Relaxed structures: Ag2S

Films of Ag2S with (100) faces were cut to different thicknesses. Each has the bulk's composition, and bare surfaces. The in-plane lattice was held at the bulk's, and all atoms relaxed.

The (100) surface of Ag2S (Cmcm), 4.6 Å film, relaxed in PBE:
12
Lattice="7.9628 0 0 0 7.4232 0 0 0 15.3006" pbc="T T F"
Ag 0 0 5.826
Ag 3.981 0 5.826
S 5.972 1.267 6.042
S 1.991 6.156 6.043
Ag 5.972 3.149 7.54
Ag 1.991 4.274 7.54
Ag 1.991 0.562 7.761
Ag 5.972 6.861 7.761
S 1.991 2.445 9.258
S 5.972 4.978 9.258
Ag 0 3.712 9.474
Ag 3.981 3.712 9.474

The (100) surface of Ag2S (Cmcm), 6.9 Å film, relaxed in PBE:
18
Lattice="7.9628 0 0 0 7.4232 0 0 0 17.6006" pbc="T T F"
S 5.972 1.22 6.288
S 1.991 6.201 6.28
Ag 0 7.421 6.638
Ag 3.981 7.421 6.638
Ag 5.972 3.524 6.915
Ag 1.991 3.899 6.914
Ag 5.972 1.038 8.804
S 1.991 2.243 8.8
Ag 0 3.712 8.8
Ag 3.981 3.712 8.8
S 5.972 5.18 8.801
Ag 1.991 6.385 8.797
Ag 5.972 3.524 10.686
Ag 1.991 3.899 10.686
Ag 0 0.002 10.963
Ag 3.982 0.002 10.963
S 5.972 1.222 11.321
S 1.991 6.204 11.313

The (100) surface of Ag2S (Cmcm), 9.2 Å film, relaxed in PBE:
24
Lattice="7.9628 0 0 0 7.4232 0 0 0 19.9005" pbc="T T F"
S 5.972 1.278 6.019
S 1.991 6.147 6.019
Ag 0 0.001 6.25
Ag 3.981 0.001 6.25
Ag 5.972 3.301 7.309
Ag 1.991 4.125 7.31
Ag 5.972 0.621 8.451
Ag 1.991 6.805 8.45
S 1.991 2.358 9.011
S 5.972 5.066 9.012
Ag 0 3.712 9.342
Ag 3.981 3.712 9.342
Ag 0 0 10.558
Ag 3.981 0 10.558
S 5.972 1.354 10.89
S 1.991 6.068 10.889
Ag 1.991 3.09 11.45
Ag 5.972 4.329 11.45
Ag 1.991 0.411 12.591
Ag 5.972 7.01 12.591
Ag 0 3.711 13.651
Ag 3.981 3.711 13.651
S 1.991 2.433 13.881
S 5.972 4.988 13.882
